Relaxed structures: MgAgB2

In MgAgB2 at 6 GPa, every B atom was replaced by C, Al or P. Each began in the structure of MgAgB2, and the atoms and the lattice relaxed at 6 GPa within its symmetry.

MgAgB2 (P-6m2), at 6 GPa, relaxed in LDA (CP2K):
{"group": "P-6m2", "cell": {"a": 4.117, "c": 3.181}, "sites": [["Ag", "1e", "2/3", "1/3", 0], ["B", "1c", "1/3", "2/3", 0], ["B", "1d", "1/3", "2/3", 0.5], ["Mg", "1b", 0, 0, 0.5]]}

MgAgC2 (P-6m2), at 6 GPa, relaxed in PBE (VASP):
{"group": "P-6m2", "cell": {"a": 4.959, "c": 2.626}, "sites": [["Ag", "1e", "2/3", "1/3", 0], ["C", "1c", "1/3", "2/3", 0], ["C", "1d", "1/3", "2/3", 0.5], ["Mg", "1b", 0, 0, 0.5]]}

MgAgC2 (P-6m2), at 6 GPa, relaxed in LDA (CP2K):
{"group": "P-6m2", "cell": {"a": 4.829, "c": 2.609}, "sites": [["Ag", "1e", "2/3", "1/3", 0], ["C", "1c", "1/3", "2/3", 0], ["C", "1d", "1/3", "2/3", 0.5], ["Mg", "1b", 0, 0, 0.5]]}

MgAgAl2 (P-6m2), at 6 GPa, relaxed in PBE (VASP):
{"group": "P-6m2", "cell": {"a": 4.517, "c": 4.767}, "sites": [["Ag", "1e", "2/3", "1/3", 0], ["Al", "1c", "1/3", "2/3", 0], ["Al", "1d", "1/3", "2/3", 0.5], ["Mg", "1b", 0, 0, 0.5]]}

MgAgAl2 (P-6m2), at 6 GPa, relaxed in LDA (CP2K):
{"group": "P-6m2", "cell": {"a": 4.431, "c": 4.699}, "sites": [["Ag", "1e", "2/3", "1/3", 0], ["Al", "1c", "1/3", "2/3", 0], ["Al", "1d", "1/3", "2/3", 0.5], ["Mg", "1b", 0, 0, 0.5]]}

MgAgP2 (P-6m2), at 6 GPa, relaxed in PBE (VASP):
{"group": "P-6m2", "cell": {"a": 4.23, "c": 4.901}, "sites": [["Ag", "1e", "2/3", "1/3", 0], ["Mg", "1b", 0, 0, 0.5], ["P", "1c", "1/3", "2/3", 0], ["P", "1d", "1/3", "2/3", 0.5]]}

MgAgP2 (P-6m2), at 6 GPa, relaxed in LDA (CP2K):
{"group": "P-6m2", "cell": {"a": 4.176, "c": 4.834}, "sites": [["Ag", "1e", "2/3", "1/3", 0], ["Mg", "1b", 0, 0, 0.5], ["P", "1c", "1/3", "2/3", 0], ["P", "1d", "1/3", "2/3", 0.5]]}
